Relaxed structures: HfZr2N3

In HfZr2N3, every Hf atom was replaced by Ti or Mo. Each began in the structure of HfZr2N3, and the atoms and the lattice relaxed within its symmetry.

TiZr2N3 (P-3m1), relaxed in LDA (Quantum ESPRESSO):
{"group": "P-3m1", "cell": {"a": 3.127, "c": 7.626}, "sites": [["N", "1b", 0, 0, 0.5], ["N", "2d", "1/3", "2/3", 0.1515], ["Ti", "1a", 0, 0, 0], ["Zr", "2d", "1/3", "2/3", 0.6753]]}

MoZr2N3 (P-3m1), unstable to distortion according to a learned potential, relaxed in LDA (Quantum ESPRESSO):
{"group": "P-3m1", "cell": {"a": 3.163, "c": 7.544}, "sites": [["Mo", "1a", 0, 0, 0], ["N", "1b", 0, 0, 0.5], ["N", "2d", "1/3", "2/3", 0.1563], ["Zr", "2d", "1/3", "2/3", 0.6761]]}

MoZr2N3 (P-3m1), held on the lattice of HfZr2N3, relaxed in LDA (Quantum ESPRESSO):
{"group": "P-3m1", "cell": {"a": 3.184, "c": 7.818}, "sites": [["Mo", "1a", 0, 0, 0], ["N", "1b", 0, 0, 0.5], ["N", "2d", "1/3", "2/3", 0.1568], ["Zr", "2d", "1/3", "2/3", 0.6745]]}
